Relaxed structures: KAgCO3

In KAgCO3, one O atom in 12 (4-fold site) was replaced by N, F or S. All runs used one cell of 24 atoms, in which the atoms and the lattice relaxed.

KAgCO3 (Ibca), relaxed in HSE06 (our DFT code):
{"group": "Ibca", "cell": {"a": 5.844, "b": 6.091, "c": 20.458}, "sites": [["Ag", "8d", 0.25, 0.1416, 0.5], ["C", "8e", 0, 0.25, 0.3727], ["K", "8e", 0, 0.25, 0.1799], ["O", "8e", 0, 0.25, 0.3108], ["O", "16f", 0.1407, 0.1227, 0.4031]]}

KAgCO3 (Ibca), relaxed in vdW-DF3-opt1 (Quantum ESPRESSO):
{"group": "Ibca", "cell": {"a": 5.584, "b": 5.799, "c": 20.57}, "sites": [["Ag", "8d", 0.25, 0.1332, 0.5], ["C", "8e", 0, 0.25, 0.3724], ["K", "8e", 0, 0.25, 0.1816], ["O", "8e", 0, 0.25, 0.3099], ["O", "16f", 0.1485, 0.113, 0.4024]]}

KAgCO3 (Ibca), relaxed in r2SCAN+D3(BJ)-ATM (our DFT code):
{"group": "Ibca", "cell": {"a": 5.638, "b": 5.83, "c": 20.553}, "sites": [["Ag", "8d", 0.25, 0.1336, 0.5], ["C", "8e", 0, 0.25, 0.3725], ["K", "8e", 0, 0.25, 0.1812], ["O", "8e", 0, 0.25, 0.3106], ["O", "16f", 0.1436, 0.1132, 0.4027]]}

N substituting for O (4-fold site) in KAgCO3 (Ibca), 1 in 12, spin-polarized, relaxed in HSE06 (our DFT code):
24
Lattice="-5.9547 -0.0364 -0.0594 0.0373 6.1206 0.0725 2.8486 -3.171 -10.1563" pbc="T T T"
Ag -1.504 0.716 -10.09
O -2.17 -2.398 -8.209
O 2.139 -0.815 -8.246
O -0.761 0.66 -8.145
O 0.826 2.266 -8.143
C -3.008 -1.598 -7.636
C 0.022 1.472 -7.519
K -2.986 1.44 -6.567
K -0.016 -1.604 -6.544
O -3.026 -1.548 -6.37
O 0.008 1.485 -6.256
O -3.051 1.448 -3.926
O 0.173 4.394 -3.67
K -3.038 4.526 -3.652
K -0.077 1.466 -3.62
C -3.069 1.452 -2.661
C -0.099 4.501 -2.438
O -3.874 0.647 -2.051
O -2.297 2.265 -2.026
O -0.981 5.363 -2.038
N 0.458 3.687 -1.545
Ag -4.441 0.808 -0.051
Ag -1.421 2.216 -0.088
Ag -1.525 5.316 -0.01

N substituting for O (4-fold site) in KAgCO3 (Ibca), 1 in 12, spin-polarized, relaxed in PBEsol (our DFT code):
24
Lattice="-5.673 -0.0154 -0.0441 0.0159 5.8922 0.0151 2.7512 -2.9636 -10.2038" pbc="T T T"
Ag -1.498 0.776 -10.2
O -2.004 -2.272 -8.253
O 1.983 -0.715 -8.265
O -0.829 0.675 -8.244
O 0.839 2.233 -8.224
C -2.859 -1.489 -7.665
C -0.005 1.455 -7.616
K -2.854 1.452 -6.554
K -0.023 -1.489 -6.53
O -2.876 -1.468 -6.387
O -0.016 1.456 -6.339
O -2.901 1.484 -3.92
O 0.049 4.357 -3.809
K -0.043 1.469 -3.676
K -2.89 4.391 -3.697
C -2.889 1.46 -2.641
C -0.067 4.403 -2.524
O -3.704 0.652 -2.036
O -2.064 2.243 -2.019
O -0.952 5.236 -2.03
N -5.017 3.582 -1.821
Ag -1.345 2.149 -0.066
Ag -4.227 0.766 -0.044
Ag -1.429 5.116 -0.029

N substituting for O (4-fold site) in KAgCO3 (Ibca), 1 in 12, spin-polarized, relaxed in r2SCAN (our DFT code):
24
Lattice="-5.7616 -0.0263 -0.0597 0.0272 5.9127 0.052 2.7609 -3.0325 -10.231" pbc="T T T"
Ag -1.443 0.697 -10.207
O -2.078 -2.333 -8.274
O 2.057 -0.72 -8.295
O -0.769 0.622 -8.228
O 0.82 2.245 -8.198
C -2.908 -1.522 -7.695
C 0.01 1.436 -7.591
K -0.022 -1.527 -6.562
K -2.892 1.418 -6.596
O -2.93 -1.492 -6.42
O -0.013 1.437 -6.319
O -2.964 1.428 -3.952
K -0.079 1.428 -3.677
O 0.1 4.304 -3.746
K -2.929 4.381 -3.712
C -2.976 1.419 -2.677
C -0.097 4.379 -2.486
O -3.775 0.598 -2.073
O -2.199 2.234 -2.043
O -0.968 5.236 -2.032
N -5.243 3.523 -1.715
Ag -4.303 0.751 -0.058
Ag -1.381 2.172 -0.079
Ag -1.461 5.162 0.002

N substituting for O (4-fold site) in KAgCO3 (Ibca), 1 in 12, spin-polarized, relaxed in r2SCAN+D3(BJ)-ATM (our DFT code):
24
Lattice="-5.7079 -0.0256 -0.0625 0.0265 5.8567 0.0486 2.7306 -2.9981 -10.2213" pbc="T T T"
Ag -1.437 0.691 -10.202
O -2.056 -2.316 -8.267
O 2.031 -0.701 -8.283
O -0.771 0.612 -8.224
O 0.815 2.236 -8.19
C -2.883 -1.505 -7.688
C 0.007 1.424 -7.586
K -2.869 1.409 -6.582
K -0.026 -1.509 -6.543
O -2.904 -1.476 -6.413
O -0.016 1.423 -6.314
O -2.941 1.42 -3.953
O 0.092 4.271 -3.755
K -0.082 1.416 -3.687
K -2.9 4.341 -3.723
C -2.953 1.409 -2.678
C -0.096 4.343 -2.492
O -3.749 0.584 -2.077
O -2.18 2.225 -2.043
O -0.963 5.2 -2.032
N -5.185 3.485 -1.732
Ag -4.265 0.737 -0.061
Ag -1.369 2.158 -0.078
Ag -1.44 5.119 0.002

F substituting for O (4-fold site) in KAgCO3 (Ibca), 1 in 12, spin-polarized, relaxed in HSE06 (our DFT code):
24
Lattice="-5.8728 0.062 -0.1103 -0.063 6.1076 -0.1028 2.7609 -2.8955 -10.4669" pbc="T T T"
Ag 1.384 -0.741 -10.495
Ag 1.439 2.217 -10.458
Ag -1.957 1.003 -10.163
O -2.16 -2.177 -8.518
O 2.052 -0.711 -8.442
O 0.726 2.455 -8.416
O -0.767 0.773 -8.318
C -3.002 -1.411 -7.914
C -0.029 1.653 -7.748
K -0.071 -1.44 -6.903
K -3.01 1.704 -6.829
O -3.017 -1.403 -6.643
O -0.035 1.745 -6.474
O -0.21 4.843 -4.283
K -3.164 4.787 -4.139
O -3.028 1.743 -3.992
K -0.124 1.618 -3.892
C -0.339 4.79 -3.062
C -3.038 1.635 -2.72
F 0.558 3.927 -2.463
O -1.119 5.364 -2.313
O -3.941 0.887 -2.178
O -2.156 2.27 -2.034
Ag -4.46 0.799 -0.12

F substituting for O (4-fold site) in KAgCO3 (Ibca), 1 in 12, spin-polarized, relaxed in PBEsol (our DFT code):
24
Lattice="-5.6025 0.047 -0.1194 -0.0484 5.8399 -0.0671 2.6135 -2.8269 -10.5446" pbc="T T T"
Ag 1.267 -0.738 -10.574
Ag 1.233 2.121 -10.537
Ag -1.807 0.915 -10.321
O -2.013 -2.145 -8.609
O 1.888 -0.673 -8.527
O -0.802 0.677 -8.356
O 0.767 2.319 -8.447
C -2.876 -1.382 -8.014
C -0.026 1.528 -7.79
K -0.08 -1.411 -6.887
K -2.858 1.571 -6.869
O -2.887 -1.37 -6.727
O -0.02 1.614 -6.499
K -3.012 4.52 -4.178
O -0.222 4.528 -4.227
O -2.894 1.606 -4.015
K -0.109 1.523 -3.937
C -0.326 4.525 -2.987
C -2.898 1.534 -2.726
F -5.006 3.731 -2.493
O -1.104 5.137 -2.251
O -3.814 0.8 -2.167
O -2.002 2.191 -2.066
Ag -4.234 0.772 -0.115

F substituting for O (4-fold site) in KAgCO3 (Ibca), 1 in 12, spin-polarized, relaxed in r2SCAN (our DFT code):
24
Lattice="-5.6776 0.0336 -0.1261 -0.0349 5.8476 -0.0806 2.6292 -2.8 -10.5281" pbc="T T T"
Ag 1.237 -0.696 -10.554
Ag 1.221 2.191 -10.549
Ag -1.956 0.919 -10.275
O -2.067 -2.171 -8.562
O 1.961 -0.647 -8.482
O -0.766 0.67 -8.415
O 0.748 2.35 -8.445
C -2.907 -1.389 -7.967
C -0.026 1.527 -7.814
K -0.079 -1.399 -6.87
K -2.898 1.561 -6.862
O -2.926 -1.375 -6.685
O -0.038 1.578 -6.527
O -0.19 4.517 -4.233
O -2.937 1.63 -4.053
K -3.028 4.513 -4.135
K -0.118 1.548 -3.94
C -0.298 4.557 -3.003
C -2.953 1.557 -2.769
F -5.081 3.737 -2.485
O -1.05 5.211 -2.285
O -3.824 0.772 -2.216
O -2.112 2.265 -2.094
Ag -4.283 0.748 -0.125

F substituting for O (4-fold site) in KAgCO3 (Ibca), 1 in 12, spin-polarized, relaxed in r2SCAN+D3(BJ)-ATM (our DFT code):
24
Lattice="-5.6218 0.0282 -0.1336 -0.0293 5.7915 -0.0852 2.5868 -2.7631 -10.508" pbc="T T T"
Ag 1.184 -0.671 -10.532
Ag 1.158 2.193 -10.547
Ag -1.958 0.913 -10.264
O -2.042 -2.162 -8.55
O 1.94 -0.623 -8.465
O -0.759 0.654 -8.413
O 0.748 2.338 -8.433
C -2.878 -1.376 -7.958
C -0.025 1.512 -7.808
K -0.081 -1.382 -6.841
K -2.868 1.544 -6.846
O -2.899 -1.362 -6.675
O -0.041 1.559 -6.521
O -0.187 4.465 -4.223
O -2.916 1.617 -4.066
K -2.996 4.464 -4.142
K -0.122 1.539 -3.946
C -0.294 4.516 -2.992
C -2.935 1.548 -2.781
F -5.027 3.695 -2.475
O -1.044 5.181 -2.283
O -3.8 0.757 -2.23
O -2.104 2.266 -2.105
Ag -4.236 0.732 -0.135

S substituting for O (4-fold site) in KAgCO3 (Ibca), 1 in 12, relaxed in HSE06 (our DFT code):
24
Lattice="-5.932 0.0101 -0.0465 -0.011 6.373 0.1629 2.8852 -3.4785 -10.3979" pbc="T T T"
Ag -1.513 0.68 -10.012
O 2.063 -1.074 -8.478
O -2.121 -2.495 -8.423
O 0.852 2.213 -8.248
O -0.842 0.735 -8.035
C -3.025 -1.761 -7.852
C 0.014 1.553 -7.523
K -0.027 -1.749 -6.767
O -3.066 -1.741 -6.584
K -2.984 1.6 -6.565
O 0.037 1.715 -6.27
O -3.003 1.255 -3.949
K -3.039 4.765 -3.757
O -0.105 4.787 -3.78
K -0.072 1.313 -3.712
C -3 1.339 -2.682
C -0.214 4.764 -2.536
O -2.175 2.139 -2.106
O -3.829 0.601 -2.017
O -1.026 5.514 -1.918
S -5.124 3.591 -1.74
Ag -1.405 2.219 -0.124
Ag -4.41 0.912 -0.03
Ag -1.564 5.459 0.127

S substituting for O (4-fold site) in KAgCO3 (Ibca), 1 in 12, relaxed in PBEsol (our DFT code):
24
Lattice="-5.7377 0.0162 -0.087 -0.0165 6.0295 0.1312 2.7246 -3.2417 -10.4104" pbc="T T T"
Ag 1.221 2.007 -10.314
Ag -1.462 0.672 -10.123
O -2.07 -2.364 -8.473
O 1.923 -0.902 -8.479
O 0.838 2.184 -8.28
O -0.859 0.665 -8.146
C -2.962 -1.601 -7.904
C -0.004 1.471 -7.597
K -0.075 -1.609 -6.757
O -2.981 -1.563 -6.622
K -2.92 1.457 -6.633
O 0.013 1.565 -6.324
O -2.953 1.297 -3.99
K -0.107 1.297 -3.774
K -2.982 4.449 -3.821
O -0.16 4.488 -3.811
C -2.946 1.322 -2.707
C -0.257 4.51 -2.55
O -3.769 0.538 -2.075
O -2.121 2.117 -2.105
O -1.071 5.295 -1.956
S -4.982 3.358 -1.775
Ag -4.271 0.824 -0.072
Ag -1.397 2.169 -0.106

S substituting for O (4-fold site) in KAgCO3 (Ibca), 1 in 12, relaxed in r2SCAN (our DFT code):
24
Lattice="-5.8018 0.023 -0.0892 -0.0238 6.0453 0.1319 2.7554 -3.2539 -10.4433" pbc="T T T"
Ag -1.519 0.682 -10.127
O -2.117 -2.377 -8.498
O 1.998 -0.873 -8.495
O 0.8 2.212 -8.301
O -0.843 0.653 -8.158
C -2.983 -1.597 -7.921
C -0.009 1.476 -7.61
K -0.064 -1.613 -6.774
K -2.961 1.457 -6.67
O -3.007 -1.57 -6.645
O 0.018 1.56 -6.342
O -2.984 1.313 -4.008
K -0.111 1.306 -3.785
K -3.013 4.452 -3.838
O -0.168 4.49 -3.827
C -2.98 1.323 -2.729
C -0.267 4.526 -2.572
O -3.79 0.527 -2.104
O -2.171 2.118 -2.113
O -1.073 5.313 -1.982
S -5.055 3.391 -1.78
Ag -4.321 0.827 -0.083
Ag -1.436 2.172 -0.093
Ag -1.544 5.259 0.091

S substituting for O (4-fold site) in KAgCO3 (Ibca), 1 in 12, relaxed in vdW-DF3-opt1 (Quantum ESPRESSO) (doubtful: it relaxed to a cell whose proportions differ from the given one's by over 8%):
24
Lattice="-5.681 0.0325 -0.0924 -0.0338 5.9322 0.1177 2.6966 -3.1738 -10.439" pbc="T T T"
Ag -1.489 0.672 -10.152
O -2.052 -2.331 -8.487
O 1.921 -0.824 -8.473
O 0.81 2.2 -8.306
O -0.857 0.631 -8.174
C -2.926 -1.545 -7.91
C -0.014 1.457 -7.624
K -0.073 -1.564 -6.737
K -2.902 1.442 -6.661
O -2.944 -1.518 -6.622
O 0.007 1.537 -6.344
O -2.934 1.31 -4.027
K -2.965 4.377 -3.871
O -0.174 4.409 -3.858
K -0.114 1.297 -3.814
C -2.927 1.318 -2.737
C -0.27 4.447 -2.588
O -3.745 0.515 -2.112
O -2.109 2.119 -2.123
O -1.085 5.244 -2
S -4.932 3.322 -1.814
Ag -4.239 0.808 -0.082
Ag -1.404 2.163 -0.09
Ag -1.495 5.18 0.079

S substituting for O (4-fold site) in KAgCO3 (Ibca), 1 in 12, relaxed in r2SCAN+D3(BJ)-ATM (our DFT code):
24
Lattice="-5.743 0.0289 -0.0969 -0.0299 5.9777 0.1339 2.7166 -3.2234 -10.435" pbc="T T T"
Ag -1.519 0.664 -10.123
O -2.098 -2.358 -8.494
O 1.971 -0.846 -8.48
O 0.789 2.203 -8.293
O -0.842 0.632 -8.159
C -2.957 -1.572 -7.917
C -0.015 1.458 -7.609
K -0.071 -1.593 -6.75
K -2.936 1.437 -6.662
O -2.978 -1.545 -6.64
O 0.008 1.537 -6.34
O -2.965 1.308 -4.014
K -0.117 1.297 -3.797
K -2.997 4.391 -3.846
O -0.175 4.423 -3.826
C -2.961 1.309 -2.735
C -0.276 4.469 -2.571
O -3.765 0.504 -2.115
O -2.157 2.104 -2.115
O -1.078 5.265 -1.988
S -5.015 3.344 -1.779
Ag -4.283 0.813 -0.091
Ag -1.433 2.164 -0.086
Ag -1.523 5.216 0.09
